Relaxed structures: K3MoF6

Hydrostatic pressure was applied to K3MoF6. The atoms and the lattice relaxed at each pressure.

K3MoF6 (Fm-3m), spin-polarized, unstable to distortion according to a learned potential, relaxed in PBEsol (Quantum ESPRESSO):
{"group": "Fm-3m", "cell": {"a": 8.974}, "sites": [["F", "24e", 0, 0, 0.2268], ["K", "4b", 0, 0, 0.5], ["K", "8c", 0.25, 0.25, 0.25], ["Mo", "4a", 0, 0, 0]]}

K3MoF6 (Fm-3m), at 5 GPa, spin-polarized, relaxed in PBEsol (Quantum ESPRESSO):
{"group": "Fm-3m", "cell": {"a": 8.681}, "sites": [["F", "24e", 0, 0, 0.2311], ["K", "4b", 0, 0, 0.5], ["K", "8c", 0.25, 0.25, 0.25], ["Mo", "4a", 0, 0, 0]]}

K3MoF6 (Fm-3m), at 10 GPa, spin-polarized, relaxed in PBEsol (Quantum ESPRESSO):
{"group": "Fm-3m", "cell": {"a": 8.494}, "sites": [["F", "24e", 0, 0, 0.2335], ["K", "4b", 0, 0, 0.5], ["K", "8c", 0.25, 0.25, 0.25], ["Mo", "4a", 0, 0, 0]]}

K3MoF6 (Fm-3m), at 15 GPa, spin-polarized, relaxed in PBEsol (Quantum ESPRESSO):
{"group": "Fm-3m", "cell": {"a": 8.352}, "sites": [["F", "24e", 0, 0, 0.2352], ["K", "4b", 0, 0, 0.5], ["K", "8c", 0.25, 0.25, 0.25], ["Mo", "4a", 0, 0, 0]]}
